Crystal record: Al3Ga2N3As2 (Cm)

Al3Ga2N3As2 was built from In3Ga2P3As2 (R3m; itself made from InP by substitution) by replacing In by Al, then replacing P by N.

We optimised the atoms and lattice with plane-wave PBEsol in VASP, keeping the symmetry. For comparison we relaxed it with the machine-learned potential PET-OMat-S.

Computing times, on virtual CPUs of a shared server
Method | k-points | One run
PBEsol (VASP) | 10×10×10 | 2.7 min on 8 CPUs
PET-OMat-S | n/a | under 1 s on 1 CPU
One run is the wall time to compute the 10-atom cell from scratch, at fixed geometry with those k-points, plus any analysis of its bands, orbitals and charges, which differs between methods.

An atom moved by 1.6 Å as the cell relaxed, so its bonds may not be those that it was built with. The cell's proportions changed by 37% as it relaxed. The relaxed crystal lies within 0.1 Å of the higher symmetry P3m1. In a test of crystals so near a higher symmetry, about one in twenty had stopped over 1 meV per atom short of its minimum. The density of states is a broadened average over interpolated bands, and can be 20% or more from the value at the Fermi level itself.

Method | Formation energy (eV/atom) | Volume per atom (Å³) | Bulk modulus (GPa) | Density of states at E_F (states/eV per atom)
PBEsol | −0.576 | 14.56 | n/a | 0.18
PET-OMat-S | −0.539 | 14.98 | 83 | n/a

It has no band gap in PBEsol, and the states at the Fermi level are mainly As p.

At 0 K, PET-OMat-S finds no imaginary vibration in a supercell of 40 atoms.

The crystal is monoclinic (Cm). Its primitive cell in JSON:
{"lattice_angstrom": [[1.5487, 2.7212, -0.1679], [-1.5823, 2.7406, 0.0], [-0.706, -2.2347, 17.1397]], "species": ["N", "N", "N", "Ga", "Ga", "As", "As", "Al", "Al", "Al"], "fractional": [[0.9599, 0.9414, 0.8426], [0.4721, 0.6077, 0.6876], [0.4357, 0.2757, 0.9872], [0.5921, 0.607, 0.8062], [0.5633, 0.2724, 0.1081], [0.9511, 0.2786, 0.5083], [0.0771, 0.6091, 0.2953], [0.0741, 0.9413, 0.9566], [0.1091, 0.2733, 0.6558], [0.5155, 0.9434, 0.4023]]}